Relaxed structures: NaSrHfBiO6

In NaSrHfBiO6, every Na atom was replaced by Li or K. Each began in the structure of NaSrHfBiO6, and the atoms and the lattice relaxed within its symmetry.

NaSrHfBiO6 (F-43m), unstable to distortion according to a learned potential, relaxed in PBEsol (ABINIT):
{"group": "F-43m", "cell": {"a": 8.219}, "sites": [["Bi", "4a", 0, 0, 0], ["Hf", "4b", 0, 0, 0.5], ["Na", "4d", 0.25, 0.25, 0.75], ["O", "24f", 0, 0, 0.2523], ["Sr", "4c", 0.25, 0.25, 0.25]]}

KSrHfBiO6 (F-43m), unstable to distortion according to a learned potential, relaxed in PBEsol (ABINIT):
{"group": "F-43m", "cell": {"a": 8.257}, "sites": [["Bi", "4a", 0, 0, 0], ["Hf", "4b", 0, 0, 0.5], ["K", "4d", 0.25, 0.25, 0.75], ["O", "24f", 0, 0, 0.2525], ["Sr", "4c", 0.25, 0.25, 0.25]]}
